Relaxed structures: GeSc2Se2Te2

A uniaxial stress strained GeSc2Se2Te2 along [100]. Positive strain is tensile. Indices refer to the conventional cell of the ordered crystal (I-4m2). The atoms and the rest of the lattice relaxed, so that the only stress is the imposed one.

GeSc2Se2Te2 (I-4m2), +0.75% uniaxial strain along [100], relaxed in r2SCAN (VASP):
{"group": "Imm2", "cell": {"a": 5.664, "b": 5.714, "c": 11.572}, "sites": [["Ge", "2a", 0, 0, 0.001], ["Sc", "2a", 0, 0, 0.4998], ["Sc", "2b", 0, 0.5, 0.2499], ["Se", "2b", 0, 0.5, 0.013], ["Se", "2b", 0, 0.5, 0.4867], ["Te", "2a", 0, 0, 0.2538], ["Te", "2a", 0, 0, 0.7458]]}

GeSc2Se2Te2 (I-4m2), +0.75% uniaxial strain along [100], relaxed in PBE (GPAW):
{"group": "Imm2", "cell": {"a": 5.67, "b": 5.719, "c": 11.588}, "sites": [["Ge", "2a", 0, 0, 0.0008], ["Sc", "2a", 0, 0, 0.4998], ["Sc", "2b", 0, 0.5, 0.2499], ["Se", "2b", 0, 0.5, 0.0129], ["Se", "2b", 0, 0.5, 0.4868], ["Te", "2a", 0, 0, 0.2543], ["Te", "2a", 0, 0, 0.7456]]}

GeSc2Se2Te2 (I-4m2), +1.5% uniaxial strain along [100], relaxed in r2SCAN (VASP):
{"group": "Imm2", "cell": {"a": 5.657, "b": 5.757, "c": 11.565}, "sites": [["Ge", "2a", 0, 0, 0.002], ["Sc", "2a", 0, 0, 0.4995], ["Sc", "2b", 0, 0.5, 0.2498], ["Se", "2b", 0, 0.5, 0.0129], ["Se", "2b", 0, 0.5, 0.4865], ["Te", "2a", 0, 0, 0.2536], ["Te", "2a", 0, 0, 0.7456]]}

GeSc2Se2Te2 (I-4m2), +1.5% uniaxial strain along [100], relaxed in PBE (GPAW):
{"group": "Imm2", "cell": {"a": 5.663, "b": 5.762, "c": 11.582}, "sites": [["Ge", "2a", 0, 0, 0.0015], ["Sc", "2a", 0, 0, 0.4995], ["Sc", "2b", 0, 0.5, 0.2498], ["Se", "2b", 0, 0.5, 0.0129], ["Se", "2b", 0, 0.5, 0.4866], ["Te", "2a", 0, 0, 0.2542], ["Te", "2a", 0, 0, 0.7455]]}

GeSc2Se2Te2 (I-4m2), +2.25% uniaxial strain along [100], relaxed in r2SCAN (VASP):
{"group": "Imm2", "cell": {"a": 5.65, "b": 5.799, "c": 11.559}, "sites": [["Ge", "2a", 0, 0, 0.0029], ["Sc", "2a", 0, 0, 0.4993], ["Sc", "2b", 0, 0.5, 0.2497], ["Se", "2b", 0, 0.5, 0.0129], ["Se", "2b", 0, 0.5, 0.4862], ["Te", "2a", 0, 0, 0.2535], ["Te", "2a", 0, 0, 0.7454]]}

GeSc2Se2Te2 (I-4m2), +2.25% uniaxial strain along [100], relaxed in PBE (GPAW):
{"group": "Imm2", "cell": {"a": 5.656, "b": 5.804, "c": 11.575}, "sites": [["Ge", "2a", 0, 0, 0.0022], ["Sc", "2a", 0, 0, 0.4993], ["Sc", "2b", 0, 0.5, 0.2497], ["Se", "2b", 0, 0.5, 0.0128], ["Se", "2b", 0, 0.5, 0.4864], ["Te", "2a", 0, 0, 0.2541], ["Te", "2a", 0, 0, 0.7454]]}

GeSc2Se2Te2 (I-4m2), +2.25% uniaxial strain along [100], other dimensions held, relaxed in r2SCAN (VASP):
{"group": "Imm2", "cell": {"a": 5.672, "b": 5.799, "c": 11.579}, "sites": [["Ge", "2a", 0, 0, 0.0027], ["Sc", "2a", 0, 0, 0.4994], ["Sc", "2b", 0, 0.5, 0.2497], ["Se", "2b", 0, 0.5, 0.0133], ["Se", "2b", 0, 0.5, 0.4859], ["Te", "2a", 0, 0, 0.2537], ["Te", "2a", 0, 0, 0.7453]]}

GeSc2Se2Te2 (I-4m2), +2.25% uniaxial strain along [100], other dimensions held, relaxed in PBE (GPAW):
{"group": "Imm2", "cell": {"a": 5.676, "b": 5.804, "c": 11.596}, "sites": [["Ge", "2a", 0, 0, 0.002], ["Sc", "2a", 0, 0, 0.4994], ["Sc", "2b", 0, 0.5, 0.2498], ["Se", "2b", 0, 0.5, 0.0132], ["Se", "2b", 0, 0.5, 0.4861], ["Te", "2a", 0, 0, 0.2543], ["Te", "2a", 0, 0, 0.7452]]}
